Relaxed structures: VSnSe4

A uniaxial stress strained VSnSe4 along [010]. Positive strain is tensile. Indices refer to the conventional cell of the ordered crystal (P2/m). On the hexagonal axes of the simpler crystal in which V and Sn aren't told apart, [010] is of the type <11-20>. The atoms and the rest of the lattice relaxed, so that the only stress is the imposed one.

VSnSe4 (P2/m), spin-polarized, relaxed in rVV10:
{"group": "P2/m", "cell": {"a": 5.87, "b": 3.622, "c": 6.828, "beta": 92.59}, "sites": [["Se", "2m", 0.2679, 0, 0.3], ["Se", "2n", 0.2525, 0.5, 0.857], ["Sn", "1f", 0, 0.5, 0.5], ["V", "1a", 0, 0, 0]]}

VSnSe4 (P2/m), -1.5% uniaxial strain along [010], spin-polarized, relaxed in rVV10:
{"group": "P2/m", "cell": {"a": 5.918, "b": 3.568, "c": 6.854, "beta": 93.14}, "sites": [["Se", "2m", 0.2676, 0, 0.3006], ["Se", "2n", 0.2517, 0.5, 0.8581], ["Sn", "1f", 0, 0.5, 0.5], ["V", "1a", 0, 0, 0]]}

VSnSe4 (P2/m), -3% uniaxial strain along [010], spin-polarized, relaxed in rVV10:
{"group": "P2/m", "cell": {"a": 5.959, "b": 3.513, "c": 6.875, "beta": 93.4}, "sites": [["Se", "2m", 0.2676, 0, 0.3005], ["Se", "2n", 0.2513, 0.5, 0.8581], ["Sn", "1f", 0, 0.5, 0.5], ["V", "1a", 0, 0, 0]]}

VSnSe4 (P2/m), -4.5% uniaxial strain along [010], spin-polarized, relaxed in rVV10:
{"group": "P2/m", "cell": {"a": 5.998, "b": 3.459, "c": 6.891, "beta": 93.7}, "sites": [["Se", "2m", 0.2677, 0, 0.3005], ["Se", "2n", 0.2509, 0.5, 0.8583], ["Sn", "1f", 0, 0.5, 0.5], ["V", "1a", 0, 0, 0]]}

VSnSe4 (P2/m), -4.5% uniaxial strain along [010], other dimensions held, spin-polarized, relaxed in rVV10:
{"group": "P2/m", "cell": {"a": 5.871, "b": 3.459, "c": 6.828, "beta": 92.59}, "sites": [["Se", "2m", 0.2725, 0, 0.2983], ["Se", "2n", 0.2557, 0.5, 0.8544], ["Sn", "1f", 0, 0.5, 0.5], ["V", "1a", 0, 0, 0]]}
